Relaxed structures: Hf3Ge3N8

One point defect at a time was put into Hf3Ge3N8: N vacancy (next to 1 Ge and 2 Hf); N interstitial; H interstitial. The perfect cell has 28 atoms. Its lattice was held, and the atoms relaxed.

Hf3Ge3N8 (R3), relaxed in PBEsol (VASP):
{"group": "R3", "cell": {"a": 9.975, "c": 6.423}, "sites": [["Ge", "9b", 0.1642, 0.4574, 0.5742], ["Hf", "9b", 0.1728, 0.7248, 0.0897], ["N", "3a", 0, 0, 0.467], ["N", "3a", 0, 0, 0.947], ["N", "9b", 0.1427, 0.3506, 0.8276], ["N", "9b", 0.1531, 0.8073, 0.3705]]}

A neutral N vacancy (next to 1 Ge and 2 Hf) in Hf3Ge3N8 (R3), 28-atom cell, spin-polarized, relaxed in PBEsol (VASP):
27
Lattice="4.9876 -2.8796 4.2819 -4.9876 -2.8796 4.2819 0 -5.7592 -4.2819" pbc="T T T"
N -2.625 -7.143 -1.926
Hf 0.46 -7.542 -1.59
N -0.046 -5.597 -1.308
N 0.269 -8.487 0.212
N 2.291 -4.186 0.163
N -2.587 -4.613 0.299
N -0.316 -2.764 1.037
N -2.448 -7.647 1.096
N 2.993 -6.847 1.114
Ge 1.879 -5.37 1.522
Ge -1.26 -4.307 1.549
Ge -0.624 -7.581 1.553
N -0.003 -5.763 1.763
N 2.466 -1.709 2.456
Hf 3 -8.139 2.739
Hf -3.681 -7.076 2.655
N -0.242 -8.491 3.167
N 2.544 -4.727 3.156
N -2.304 -4.197 3.168
Ge 4.446 -4.763 3.541
Ge -1.195 -10.069 3.699
Ge -3.12 -2.549 3.705
Hf 1.394 -4.41 4.826
Hf 0.429 -7.71 4.928
Hf -1.915 -5.264 4.9
N -0.016 -5.769 5.167
N 0.013 -5.766 8.258

A neutral N interstitial in Hf3Ge3N8 (R3), 28-atom cell, spin-polarized, relaxed in PBEsol (VASP):
29
Lattice="4.9876 -2.8796 4.2819 -4.9876 -2.8796 4.2819 0 -5.7592 -4.2819" pbc="T T T"
N 0.181 -2.901 -1.854
Hf -1.695 -5.189 -1.613
N 0.14 -5.923 -1.18
Ge -3.182 -8.065 -0.53
N -2.399 -4.388 0.126
N 2.191 -3.995 0.309
N 2.805 -6.985 0.943
N -2.389 -7.39 1.041
N -0.515 -2.406 1.104
Ge -0.591 -7.771 1.508
Ge 2.094 -5.36 1.503
Ge -1.465 -3.917 1.62
N 0.318 -6.073 1.858
N 2.092 -9.67 2.467
N -0.546 -5.303 2.497
Hf 0.723 -2.025 2.701
Hf -3.526 -7.322 2.766
N 2.593 -4.546 3.124
N -2.51 -3.867 3.142
N -0.48 -8.395 3.257
Ge -1.261 -10.034 3.608
Ge 4.409 -4.574 3.636
N 0.133 -3.052 4.462
Hf -1.67 -5.163 4.59
Hf 0.659 -7.774 4.869
Hf 1.483 -4.514 4.885
N 0.112 -5.924 5.213
N -2.354 -4.486 6.433
N -0.031 -5.646 8.268

A neutral H interstitial in Hf3Ge3N8 (R3), 28-atom cell, relaxed in PBEsol (VASP):
29
Lattice="4.9876 -2.8796 4.2819 -4.9876 -2.8796 4.2819 0 -5.7592 -4.2819" pbc="T T T"
N 0.129 -2.914 -1.895
N 0.068 -5.852 -1.223
Ge -0.529 -1.849 -0.539
N -2.465 -4.464 0.141
N 0.133 -8.731 0.273
N 2.251 -4.133 0.293
N -2.454 -7.585 1.048
N 2.681 -7.026 0.985
N -0.384 -2.714 1.106
Ge 1.816 -5.451 1.49
Ge -1.268 -4.314 1.547
Ge -0.643 -7.621 1.567
N -0.04 -5.79 1.845
N 2.528 -1.855 2.372
N 2.232 -9.886 2.45
Hf 3.188 -8.115 2.668
Hf -3.575 -7.303 2.748
H 2.614 -3.614 2.771
Hf 0.532 -1.983 2.782
N 2.596 -4.607 3.14
N -2.315 -4.123 3.111
N -0.419 -8.483 3.228
Ge -1.244 -10.084 3.706
Ge -3.125 -2.526 3.714
Hf -1.8 -5.235 4.785
Hf 0.575 -7.761 4.872
Hf 1.405 -4.489 4.928
N 0.043 -5.89 5.204
N 0 -5.774 8.287
